Relaxed structures: Tl5BiSe4

Films of Tl5BiSe4 were cut with (100) or (110) faces. Each has the bulk's composition, and bare surfaces. Indices refer to the conventional cell of the ordered crystal (C2/m). The in-plane lattice was held at the bulk's, and all atoms relaxed.

Tl5BiSe4 (C2/m), relaxed in HSE06 (VASP):
{"group": "C2/m", "cell": {"a": 19.042, "b": 4.306, "c": 8.663, "beta": 110.39}, "sites": [["Bi", "2c", 0, 0, 0.5], ["Se", "4i", 0.0268, 0.5, 0.7481], ["Se", "4i", 0.1603, 0, 0.5428], ["Tl", "2a", 0, 0, 0], ["Tl", "4i", 0.1555, 0.5, 0.2997], ["Tl", "4i", 0.1908, 0.5, 0.8084]]}

Tl5BiSe4 (C2/m), relaxed in r2SCAN (VASP):
{"group": "C2/m", "cell": {"a": 18.859, "b": 4.328, "c": 8.552, "beta": 112.82}, "sites": [["Bi", "2c", 0, 0, 0.5], ["Se", "4i", 0.0345, 0.5, 0.7574], ["Se", "4i", 0.1619, 0, 0.5375], ["Tl", "2a", 0, 0, 0], ["Tl", "4i", 0.1526, 0.5, 0.2876], ["Tl", "4i", 0.1999, 0.5, 0.8115]]}

The (100) surface of Tl5BiSe4 (C2/m), 8.4 Å film, relaxed in HSE06 (VASP):
10
Lattice="4.306 0 0 0 8.6535 0 0 0 19.9274" pbc="T T F"
Tl 0 1.163 6.53
Se 2.153 7.753 7.086
Tl 0 5.721 7.29
Se 0 1.678 9.551
Tl 2.153 4.015 9.964
Bi 2.153 8.342 9.964
Se 0 6.353 10.376
Tl 0 2.31 12.638
Se 2.153 0.278 12.841
Tl 0 6.868 13.398

The (100) surface of Tl5BiSe4 (C2/m), 8.4 Å film, relaxed in PBEsol (VASP):
10
Lattice="4.3023 0 0 0 8.3339 0 0 0 19.9274" pbc="T T F"
Tl 0 0.945 6.519
Se 2.151 7.269 7.142
Tl 0 5.279 7.483
Se 0 1.655 9.441
Tl 2.151 3.867 9.964
Bi 2.151 8.034 9.964
Se 0 6.079 10.487
Tl 0 2.456 12.445
Se 2.151 0.465 12.785
Tl 0 6.79 13.408

The (100) surface of Tl5BiSe4 (C2/m), 8.4 Å film, relaxed in r2SCAN (VASP):
10
Lattice="4.3285 0 0 0 8.5506 0 0 0 19.9274" pbc="T T F"
Tl 0 1.059 6.496
Se 2.164 7.556 7.099
Tl 0 5.531 7.374
Se 0 1.672 9.484
Tl 2.164 3.968 9.964
Bi 2.164 8.243 9.964
Se 0 6.263 10.443
Tl 0 2.404 12.553
Se 2.164 0.38 12.828
Tl 0 6.876 13.432

The (110) surface of Tl5BiSe4 (C2/m), 8.3 Å film, relaxed in HSE06 (VASP):
20
Lattice="8.6566 0.3339 0 -3.6706 9.0497 0 0 0 21.0104" pbc="T T F"
Tl 1.617 7.07 6.191
Se -0.769 8.924 6.493
Tl 0.574 1.379 7.61
Se 2.553 3.637 7.607
Bi 4.122 1.444 8.376
Tl -1.129 7.173 8.953
Se 1.865 7.718 9.03
Tl 4.204 5.631 9.063
Tl 1.076 3.765 10.304
Se 2.432 0.877 10.385
Se 6.353 2.863 10.626
Tl 4.039 9.025 10.706
Tl 0.91 7.159 11.947
Se 3.25 5.072 11.98
Tl 6.243 5.617 12.057
Bi 4.663 2.296 12.634
Tl -0.446 2.028 13.4
Se 2.561 9.153 13.404
Se 5.883 3.866 14.518
Tl 3.497 5.72 14.819

The (110) surface of Tl5BiSe4 (C2/m), 8.3 Å film, relaxed in PBEsol (VASP):
20
Lattice="8.3339 0.0009 0 -3.8662 8.6622 0 0 0 21.0104" pbc="T T F"
Tl 1.689 6.275 6.343
Se -0.857 8.044 6.516
Se 2.384 3.232 7.512
Tl 0.642 0.765 7.631
Bi 4.177 1.063 8.367
Tl -1.116 6.315 8.919
Tl 4 5.074 9.13
Se 1.794 7.265 9.119
Tl 0.812 3.19 10.087
Se 2.431 0.434 10.342
Se 5.903 2.773 10.669
Tl 7.522 0.016 10.924
Se 2.674 4.604 11.891
Tl 0.468 6.795 11.881
Tl 5.584 5.554 12.091
Bi 4.157 2.143 12.644
Tl -0.642 2.441 13.38
Se 2.084 8.637 13.498
Se 5.325 3.824 14.494
Tl 2.779 5.594 14.667

The (110) surface of Tl5BiSe4 (C2/m), 8.3 Å film, relaxed in r2SCAN (VASP):
20
Lattice="8.5506 0.1486 0 -3.8132 8.8921 0 0 0 21.0104" pbc="T T F"
Tl 1.632 6.749 6.219
Se -0.867 8.536 6.457
Se 2.468 3.443 7.511
Tl 0.572 1.083 7.589
Bi 4.132 1.28 8.324
Tl -1.159 6.771 8.902
Se 1.805 7.503 9.047
Tl 4.097 5.38 9.081
Tl 0.934 3.555 10.178
Se 2.418 0.663 10.32
Se 6.189 2.801 10.691
Tl 3.861 8.802 10.832
Tl 0.698 6.977 11.929
Se 2.989 4.854 11.963
Tl 5.953 5.586 12.108
Bi 4.476 2.185 12.686
Tl -0.515 2.233 13.421
Se 2.327 8.914 13.5
Se 5.662 3.82 14.553
Tl 3.162 5.608 14.791
